Crystal record: Ba2HfMnO6 (P4/mmm)

This crystal was built from Sr2ZrVO6 (P4/mmm; itself made from SrVO3 by substitution) by replacing V by Mn, then replacing Sr by Ba, then replacing Zr by Hf.

Method
The geometry is from PBE (420 eV cutoff) under symmetry constraints. Values from the machine-learned potential SevenNet-l3i5 and r2SCAN+rVV10 follow a separate relaxation.

Computing times, on virtual CPUs of a shared Intel Xeon (Granite Rapids) server
Method | k-points | One run
PBE | 6×6×8 | 60 s on 1 CPU
r2SCAN+rVV10 | 6×6×8 | 2.5 min on 2 CPUs
HSE06 | 3×3×5 | 3.2 min on 2 CPUs
SevenNet-l3i5 | n/a | under 1 s on 1 CPU
One run is the wall time to compute the 10-atom cell from scratch, at fixed geometry with those k-points, plus any analysis of its bands, orbitals and charges, which differs between methods.

The formation energy's elemental references include antiferromagnetic fcc Mn. Bulk Ba2HfMnO6 was computed with parallel spins. At its relaxed geometry under PBE, the lower of two antiparallel starts ends about 40 meV per magnetic atom lower, so the moment, gap and stability given are not the ground state's.

Properties
Property | PBE | SevenNet-l3i5 | r2SCAN+rVV10
Band gap (eV) | 0.00 | n/a | 0.26
Formation energy (eV/atom) | −2.742 | n/a | n/a
Spin moment per atom (μB) | 0.30 | n/a | 0.30
Volume per atom (Å³) | 13.47 | 13.79 | 13.05
Bulk modulus (GPa) | n/a | 150 | n/a

It has no band gap in PBE, and the states at the Fermi level are mainly O p and Mn d.

Stability
At 0 K, SevenNet-l3i5 finds it unstable, with imaginary vibration at the zone centre (down to 167i cm⁻¹).

Structure
The crystal is tetragonal (P4/mmm). Its primitive cell in fractional coordinates:
a, b, c = 5.702, 5.702, 4.142 Å; α, β, γ = 90°, 90°, 90°
O 0.7604 0.7604 0.5
O 0.7604 0.2396 0.5
O 0.5 0.5 0
O 0.2396 0.2396 0.5
O 0.2396 0.7604 0.5
O 0 0 0
Mn 0 0 0.5
Ba 0 0.5 0
Ba 0.5 0 0
Hf 0.5 0.5 0.5